Orthorhombic Li2CoFeF7 from first principles

The starting structure is that of Na2NiVF7 (Imma), with Ni replaced by Co, V replaced by Fe, and Na replaced by Li.

Method
VASP relaxed the atoms and the lattice in PBE+U, with PBE PAW potentials (Li_sv, F, Fe_pv, Co), a 520 eV cutoff, Gaussian smearing of 0.05 eV, U = 5.3 eV on Fe d, U = 3.32 eV on Co d and 4×4×4 k-points along the computed cell's own vectors. r2SCAN was run once at that geometry, with no U, from the same starting spins. The spins are collinear and spin–orbit coupling is left out, so no moment has an orbital part. An atom's moment is the part within a sphere round it, so the atoms' moments needn't add up to the cell's. In a test, such moments on V to Ni lay typically 0.2 to 0.4 μB from measured ordered moments. In a test, a search of spin orders like the one below ended with antiparallel spins for three in four known antiferromagnets, and with parallel ones for seven in eight ferromagnets.

Computing times, on virtual CPUs of a shared Intel Xeon server
Method | k-points | Work | Runs | Total CPU time
PBE+U (VASP) | 4×4×4 | 1 cell of 22 atoms, relaxed | 17 | 19 h
r2SCAN (VASP) | 4×4×4 | 1 cell of 22 atoms, fixed geometry | 1 | 2.1 h
A total includes any relaxation, mostly from another method's geometry, and further runs for band edges, spin states, other properties or references, whose cells and meshes can differ.

A machine-learned potential finds that the relaxed structure, once disturbed, distorts and gains about 45 meV per atom or more. The PBE+U formation energy is against the pure elements, each relaxed by the same method but with no U on Fe or Co. It includes the fitted corrections of Wang et al. (2021) that the Materials Project uses: −0.462 eV for each F, −2.256 eV for each Fe and −1.638 eV for each Co. In a test on known compounds, such values lay typically 0.05 eV per atom from measured enthalpies, and over 0.18 in one case of ten. It doesn't show whether the crystal is stable against other compounds.

Results
Property | Method and value
Net spin moment of the 22-atom cell | PBE+U gives 4.00 μB, r2SCAN gives 4.01 μB
Formation energy | PBE+U gives −2.707 eV/atom
Volume | PBE+U gives 12.25 Å³ per atom

In PBE+U the state given has antiparallel spins that don't cancel, and a gap at the computed k-points. Its spins started with sizes of 5 μB on Fe and 4 μB on Co. The crystal was first relaxed from a start with parallel spins, and two other patterns of signs were then tried at that geometry. The lower lay 45 meV per atom of Co or Fe below the first state, so it was relaxed in its turn and is the one given. The first had parallel spins, with a net moment of 16.00 μB for this cell. An order that wasn't tried may lie lower. The same was done from low starting moments on Co, which ended 102 meV per atom higher, with up to 0.9 μB on Co. The relaxation kept the symmetry of the atoms and their starting spins. Any distortions of under 0.02 Å were then averaged out.

Structure
The crystal is orthorhombic (Imma). Its 22-atom cell in extended XYZ format, in Å:
22
Lattice="-3.6927 5.2044 3.5064 3.6927 -5.2044 3.5064 3.6927 5.2044 -3.5064" pbc="T T T"
Li 1.846 -2.602 1.753
Li 1.846 2.602 -1.753
Li 0 0 0
Li 0 5.204 0
F 0 2.602 1.025
F 3.693 2.602 2.481
F 3.693 -0.707 1.837
F 0 5.911 1.67
F 3.693 4.497 -1.837
F 0 0.707 5.343
F -1.452 3.919 3.264
F 2.241 1.286 0.242
F 2.241 3.919 0.242
F 2.241 6.49 -0.242
F 5.145 1.286 0.242
F 1.452 3.919 3.264
F 1.452 1.286 3.264
F 1.452 -1.286 3.749
Fe 0 0 3.506
Fe 3.693 0 0
Co -1.846 2.602 1.753
Co 1.846 2.602 1.753

Spin moments in μB, in the same order of atoms:
PBE+U: 0.00 0.00 0.00 0.00 −0.06 −0.06 0.08 0.08 0.08 0.08 0.05 0.05 0.05 0.05 0.05 0.05 0.05 0.05 4.42 4.42 −2.77 −2.77
r2SCAN: 0.00 0.00 0.00 0.00 −0.08 −0.08 0.09 0.09 0.09 0.09 0.06 0.06 0.06 0.06 0.06 0.06 0.06 0.06 4.27 4.27 −2.71 −2.71